Relaxed structures: TaRu3Si2

One point defect at a time was put into TaRu3Si2: Ta-on-Ru antisite (14-fold site); C interstitial. The perfect cell has 24 atoms. Its lattice was held, and the atoms relaxed.

A neutral Ta-on-Ru antisite (14-fold site) in TaRu3Si2 (P4/mmm), 24-atom cell, relaxed in r2SCAN:
{"group": "I4/mmm", "cell": {"a": 5.836, "c": 18.92}, "sites": [["Ru", "2a", 0, 0, 0], ["Ru", "4c", 0, 0.5, 0], ["Ru", "4e", 0, 0, 0.1526], ["Ru", "4e", 0, 0, 0.3507], ["Ru", "8g", 0, 0.5, 0.1519], ["Si", "16m", 0.2418, 0.2418, 0.082], ["Ta", "2b", 0, 0, 0.5], ["Ta", "8f", 0.25, 0.25, 0.25]]}

A neutral Ta-on-Ru antisite (14-fold site) in TaRu3Si2 (P4/mmm), 24-atom cell, relaxed in PBEsol:
{"group": "I4/mmm", "cell": {"a": 5.822, "c": 18.857}, "sites": [["Ru", "2a", 0, 0, 0], ["Ru", "4c", 0, 0.5, 0], ["Ru", "4e", 0, 0, 0.153], ["Ru", "4e", 0, 0, 0.3492], ["Ru", "8g", 0, 0.5, 0.1525], ["Si", "16m", 0.2427, 0.2427, 0.082], ["Ta", "2b", 0, 0, 0.5], ["Ta", "8f", 0.25, 0.25, 0.25]]}

A neutral C interstitial in TaRu3Si2 (P4/mmm), 24-atom cell, relaxed in r2SCAN:
{"group": "I4/mmm", "cell": {"a": 5.836, "c": 18.92}, "sites": [["C", "2b", 0, 0, 0.5], ["Ru", "4d", 0, 0.5, 0.25], ["Ru", "4e", 0, 0, 0.0991], ["Ru", "4e", 0, 0, 0.2467], ["Ru", "4e", 0, 0, 0.3918], ["Ru", "8g", 0, 0.5, 0.0994], ["Si", "16m", 0.2468, 0.2468, 0.1717], ["Ta", "8h", 0.2476, 0.2476, 0]]}

A neutral C interstitial in TaRu3Si2 (P4/mmm), 24-atom cell, relaxed in PBEsol:
{"group": "I4/mmm", "cell": {"a": 5.822, "c": 18.857}, "sites": [["C", "2b", 0, 0, 0.5], ["Ru", "4d", 0, 0.5, 0.25], ["Ru", "4e", 0, 0, 0.0988], ["Ru", "4e", 0, 0, 0.2471], ["Ru", "4e", 0, 0, 0.3926], ["Ru", "8g", 0, 0.5, 0.099], ["Si", "16m", 0.2471, 0.2471, 0.1717], ["Ta", "8h", 0.2474, 0.2474, 0]]}
